Relaxed structures: Ti2Sn3S7Se3

A uniaxial stress strained Ti2Sn3S7Se3 along [11-20]. Positive strain is tensile. The atoms and the rest of the lattice relaxed, so that the only stress is the imposed one.

Ti2Sn3S7Se3 (P3m1), relaxed in r2SCAN+D3(BJ):
{"group": "P3m1", "cell": {"a": 3.611, "c": 29.806}, "sites": [["S", "1b", "1/3", "2/3", 0.2502], ["S", "1b", "1/3", "2/3", 0.4515], ["S", "1b", "1/3", "2/3", 0.6531], ["S", "1b", "1/3", "2/3", 0.8491], ["S", "1c", "2/3", "1/3", 0.3522], ["S", "1c", "2/3", "1/3", 0.5538], ["S", "1c", "2/3", "1/3", 0.947], ["Se", "1b", "1/3", "2/3", 0.041], ["Se", "1c", "2/3", "1/3", 0.1455], ["Se", "1c", "2/3", "1/3", 0.755], ["Sn", "1a", 0, 0, 0.2004], ["Sn", "1a", 0, 0, 0.4018], ["Sn", "1a", 0, 0, 0.6034], ["Ti", "1a", 0, 0, 0.8065], ["Ti", "1a", 0, 0, 0.9894]]}

Ti2Sn3S7Se3 (P3m1), relaxed in HSE06+D3(BJ):
{"group": "P3m1", "cell": {"a": 3.573, "c": 28.738}, "sites": [["S", "1b", "1/3", "2/3", 0.2518], ["S", "1b", "1/3", "2/3", 0.453], ["S", "1b", "1/3", "2/3", 0.6546], ["S", "1b", "1/3", "2/3", 0.8504], ["S", "1c", "2/3", "1/3", 0.3506], ["S", "1c", "2/3", "1/3", 0.5523], ["S", "1c", "2/3", "1/3", 0.9457], ["Se", "1b", "1/3", "2/3", 0.0426], ["Se", "1c", "2/3", "1/3", 0.1437], ["Se", "1c", "2/3", "1/3", 0.7535], ["Sn", "1a", 0, 0, 0.2004], ["Sn", "1a", 0, 0, 0.4018], ["Sn", "1a", 0, 0, 0.6035], ["Ti", "1a", 0, 0, 0.8063], ["Ti", "1a", 0, 0, 0.9898]]}

Ti2Sn3S7Se3 (P3m1), -1.5% uniaxial strain along [11-20], relaxed in rVV10 (doubtful: the cells may differ in a second way, such as a distortion that only some of them made, so their differences needn't come from the stated change):
{"group": "Cm", "cell": {"a": 6.396, "b": 3.623, "c": 29.684, "beta": 90.14}, "sites": [["S", "2a", 0.1666, 0.5, 0.7472], ["S", "2a", 0.1669, 0.5, 0.1512], ["S", "2a", 0.1671, 0.5, 0.5468], ["S", "2a", 0.1676, 0.5, 0.346], ["S", "2a", 0.3322, 0, 0.0534], ["S", "2a", 0.3339, 0, 0.649], ["S", "2a", 0.3343, 0, 0.4483], ["Se", "2a", 0.163, 0.5, 0.9575], ["Se", "2a", 0.3321, 0, 0.8554], ["Se", "2a", 0.3361, 0, 0.247], ["Sn", "2a", 0.0005, 0, 0.5979], ["Sn", "2a", 0.001, 0, 0.3972], ["Sn", "2a", 0.4996, 0.5, 0.7985], ["Ti", "2a", 0.0069, 0, 0.0108], ["Ti", "2a", 0.4922, 0.5, 0.1939]]}

Ti2Sn3S7Se3 (P3m1), -0.75% uniaxial strain along [11-20], relaxed in rVV10 (doubtful: the cells may differ in a second way, such as a distortion that only some of them made, so their differences needn't come from the stated change):
{"group": "Cm", "cell": {"a": 6.385, "b": 3.651, "c": 29.615, "beta": 90.03}, "sites": [["S", "2a", 0.1663, 0.5, 0.7471], ["S", "2a", 0.1668, 0.5, 0.1513], ["S", "2a", 0.167, 0.5, 0.5468], ["S", "2a", 0.1678, 0.5, 0.346], ["S", "2a", 0.3327, 0, 0.0533], ["S", "2a", 0.3335, 0, 0.649], ["S", "2a", 0.3342, 0, 0.4483], ["Se", "2a", 0.1639, 0.5, 0.9575], ["Se", "2a", 0.3321, 0, 0.8553], ["Se", "2a", 0.3356, 0, 0.2471], ["Sn", "2a", 0.0003, 0, 0.5979], ["Sn", "2a", 0.001, 0, 0.3973], ["Sn", "2a", 0.4994, 0.5, 0.7984], ["Ti", "2a", 0.0066, 0, 0.0107], ["Ti", "2a", 0.4926, 0.5, 0.194]]}

Ti2Sn3S7Se3 (P3m1), +0.75% uniaxial strain along [11-20], relaxed in rVV10 (doubtful: the cells may differ in a second way, such as a distortion that only some of them made, so their differences needn't come from the stated change):
{"group": "Cm", "cell": {"a": 6.359, "b": 3.706, "c": 29.475, "beta": 90.06}, "sites": [["S", "2a", 0.1654, 0.5, 0.0531], ["S", "2a", 0.1673, 0.5, 0.649], ["S", "2a", 0.1674, 0.5, 0.4484], ["S", "2a", 0.3335, 0, 0.747], ["S", "2a", 0.3335, 0, 0.1516], ["S", "2a", 0.3339, 0, 0.5467], ["S", "2a", 0.334, 0, 0.3461], ["Se", "2a", 0.1663, 0.5, 0.8553], ["Se", "2a", 0.1682, 0.5, 0.2472], ["Se", "2a", 0.3307, 0, 0.9574], ["Sn", "2a", 0, 0, 0.7984], ["Sn", "2a", 0.0006, 0, 0.5979], ["Sn", "2a", 0.0007, 0, 0.3973], ["Ti", "2a", 0.0072, 0, 0.0107], ["Ti", "2a", 0.4914, 0.5, 0.194]]}

Ti2Sn3S7Se3 (P3m1), +1.5% uniaxial strain along [11-20], relaxed in rVV10 (doubtful: the cells may differ in a second way, such as a distortion that only some of them made, so their differences needn't come from the stated change):
{"group": "Cm", "cell": {"a": 6.349, "b": 3.734, "c": 29.418, "beta": 90.15}, "sites": [["S", "2a", 0.1653, 0.5, 0.0528], ["S", "2a", 0.1669, 0.5, 0.4484], ["S", "2a", 0.1679, 0.5, 0.649], ["S", "2a", 0.3329, 0, 0.1518], ["S", "2a", 0.3331, 0, 0.3462], ["S", "2a", 0.3343, 0, 0.5468], ["S", "2a", 0.3343, 0, 0.7469], ["Se", "2a", 0.1671, 0.5, 0.8553], ["Se", "2a", 0.1676, 0.5, 0.2471], ["Se", "2a", 0.3306, 0, 0.9576], ["Sn", "2a", 0.0001, 0, 0.3972], ["Sn", "2a", 0.0011, 0, 0.5979], ["Sn", "2a", 0.0011, 0, 0.7983], ["Ti", "2a", 0.007, 0, 0.0107], ["Ti", "2a", 0.4906, 0.5, 0.194]]}

Ti2Sn3S7Se3 (P3m1), +1.5% uniaxial strain along [11-20], other dimensions held, relaxed in rVV10 (doubtful: the cells may differ in a second way, such as a distortion that only some of them made, so their differences needn't come from the stated change):
{"group": "Cm", "cell": {"a": 6.372, "b": 3.734, "c": 29.54, "beta": 90.0}, "sites": [["S", "2a", 0.1653, 0.5, 0.9473], ["S", "2a", 0.1668, 0.5, 0.5519], ["S", "2a", 0.167, 0.5, 0.3513], ["S", "2a", 0.3338, 0, 0.6537], ["S", "2a", 0.3339, 0, 0.453], ["S", "2a", 0.334, 0, 0.2527], ["S", "2a", 0.3342, 0, 0.8481], ["Se", "2a", 0.166, 0.5, 0.1449], ["Se", "2a", 0.1683, 0.5, 0.7531], ["Se", "2a", 0.3313, 0, 0.0423], ["Sn", "2a", 0.0003, 0, 0.2016], ["Sn", "2a", 0.0003, 0, 0.6027], ["Sn", "2a", 0.0004, 0, 0.4021], ["Ti", "2a", 0.0087, 0, 0.9893], ["Ti", "2a", 0.4897, 0.5, 0.806]]}
